Relaxed structures: WTiO4

Shear strain was applied to WTiO4 between [100] and [001]. The strain is the decrease of the right angle between them, in hundredths of a radian. Only the atoms relaxed in the strained cells.

WTiO4 (I-4m2), +1.2% shear strain between [100] and [001], relaxed in PBE (VASP):
{"group": "Cm", "cell": {"a": 9.521, "b": 3.936, "c": 3.936, "beta": 113.73}, "sites": [["O", "2a", 0.007, 0.5, 0.0071], ["O", "2a", 0.2365, 0, 0.2356], ["O", "2a", 0.2635, 0.5, 0.7644], ["O", "2a", 0.4931, 0.5, 0.4925], ["Ti", "2a", 0.2499, 0.5, 0.2514], ["W", "2a", 0, 0, 0.999]]}

WTiO4 (I-4m2), +2.4% shear strain between [100] and [001], relaxed in PBE (VASP):
{"group": "Cm", "cell": {"a": 9.479, "b": 3.936, "c": 3.937, "beta": 113.16}, "sites": [["O", "2a", 0.007, 0.5, 0.0066], ["O", "2a", 0.2364, 0, 0.235], ["O", "2a", 0.2635, 0.5, 0.7654], ["O", "2a", 0.4929, 0.5, 0.4914], ["Ti", "2a", 0.2503, 0.5, 0.2541], ["W", "2a", 0.4999, 0.5, 0.9975]]}

WTiO4 (I-4m2), +3.6% shear strain between [100] and [001], relaxed in PBE (VASP):
{"group": "Cm", "cell": {"a": 9.436, "b": 3.936, "c": 3.937, "beta": 112.58}, "sites": [["O", "2a", 0.0071, 0.5, 0.0064], ["O", "2a", 0.2364, 0, 0.2342], ["O", "2a", 0.2634, 0.5, 0.7662], ["O", "2a", 0.4929, 0.5, 0.4907], ["Ti", "2a", 0.2504, 0.5, 0.2562], ["W", "2a", 0.4998, 0.5, 0.9963]]}
